Relaxed structures: In3GaAs4

In In3GaAs4, every As atom was replaced by N, P or Sb. Each began in the structure of In3GaAs4, and the atoms and the lattice relaxed within its symmetry.

In3GaAs4 (P-43m), relaxed in PBEsol (Quantum ESPRESSO):
{"group": "P-43m", "cell": {"a": 5.985}, "sites": [["As", "4e", 0.2603, 0.2603, 0.2603], ["Ga", "1b", 0.5, 0.5, 0.5], ["In", "3d", 0, 0, 0.5]]}

In3GaAs4 (P-43m), relaxed in r2SCAN+rVV10 (VASP):
{"group": "P-43m", "cell": {"a": 5.976}, "sites": [["As", "4e", 0.2605, 0.2605, 0.2605], ["Ga", "1b", 0.5, 0.5, 0.5], ["In", "3d", 0, 0, 0.5]]}

In3GaN4 (P-43m), relaxed in PBEsol (Quantum ESPRESSO):
{"group": "P-43m", "cell": {"a": 4.867}, "sites": [["Ga", "1b", 0.5, 0.5, 0.5], ["In", "3d", 0, 0, 0.5], ["N", "4e", 0.2656, 0.2656, 0.2656]]}

In3GaN4 (P-43m), relaxed in r2SCAN+rVV10 (VASP):
{"group": "P-43m", "cell": {"a": 4.865}, "sites": [["Ga", "1b", 0.5, 0.5, 0.5], ["In", "3d", 0, 0, 0.5], ["N", "4e", 0.2656, 0.2656, 0.2656]]}

In3GaP4 (P-43m), relaxed in r2SCAN+rVV10 (VASP):
{"group": "P-43m", "cell": {"a": 5.772}, "sites": [["Ga", "1b", 0.5, 0.5, 0.5], ["In", "3d", 0, 0, 0.5], ["P", "4e", 0.2612, 0.2612, 0.2612]]}

In3GaSb4 (P-43m), relaxed in r2SCAN+rVV10 (VASP):
{"group": "P-43m", "cell": {"a": 6.425}, "sites": [["Ga", "1b", 0.5, 0.5, 0.5], ["In", "3d", 0, 0, 0.5], ["Sb", "4e", 0.2591, 0.2591, 0.2591]]}

In3GaP4 (P-43m), held on the lattice of In3GaAs4, relaxed in PBEsol (Quantum ESPRESSO):
{"group": "P-43m", "cell": {"a": 5.985}, "sites": [["Ga", "1b", 0.5, 0.5, 0.5], ["In", "3d", 0, 0, 0.5], ["P", "4e", 0.2602, 0.2602, 0.2602]]}

In3GaP4 (P-43m), held on the lattice of In3GaAs4, relaxed in r2SCAN+rVV10 (VASP):
{"group": "P-43m", "cell": {"a": 5.976}, "sites": [["Ga", "1b", 0.5, 0.5, 0.5], ["In", "3d", 0, 0, 0.5], ["P", "4e", 0.2605, 0.2605, 0.2605]]}
